Relaxed structures: Ba3ZrTi2O9

In Ba3ZrTi2O9, every Ba atom was replaced by Ca or Sr. Each began in the structure of Ba3ZrTi2O9, and the atoms and the lattice relaxed within its symmetry.

Ba3ZrTi2O9 (P4/mmm), unstable to distortion according to a learned potential, relaxed in PBEsol (VASP):
{"group": "P4/mmm", "cell": {"a": 4.07, "c": 12.111}, "sites": [["Ba", "1c", 0.5, 0.5, 0], ["Ba", "2h", 0.5, 0.5, 0.3239], ["O", "1a", 0, 0, 0], ["O", "2e", 0, 0.5, 0.5], ["O", "2g", 0, 0, 0.3232], ["O", "4i", 0, 0.5, 0.1629], ["Ti", "2g", 0, 0, 0.1627], ["Zr", "1b", 0, 0, 0.5]]}

Sr3ZrTi2O9 (P4/mmm), unstable to distortion according to a learned potential, relaxed in PBEsol (VASP):
{"group": "P4/mmm", "cell": {"a": 3.995, "c": 11.886}, "sites": [["O", "1a", 0, 0, 0], ["O", "2e", 0, 0.5, 0.5], ["O", "2g", 0, 0, 0.323], ["O", "4i", 0, 0.5, 0.1621], ["Sr", "1c", 0.5, 0.5, 0], ["Sr", "2h", 0.5, 0.5, 0.3209], ["Ti", "2g", 0, 0, 0.1623], ["Zr", "1b", 0, 0, 0.5]]}

Sr3ZrTi2O9 (P4/mmm), held on the lattice of Ba3ZrTi2O9, relaxed in PBEsol (VASP):
{"group": "P4/mmm", "cell": {"a": 4.07, "c": 12.111}, "sites": [["O", "1a", 0, 0, 0], ["O", "2e", 0, 0.5, 0.5], ["O", "2g", 0, 0, 0.3223], ["O", "4i", 0, 0.5, 0.162], ["Sr", "1c", 0.5, 0.5, 0], ["Sr", "2h", 0.5, 0.5, 0.3191], ["Ti", "2g", 0, 0, 0.1623], ["Zr", "1b", 0, 0, 0.5]]}
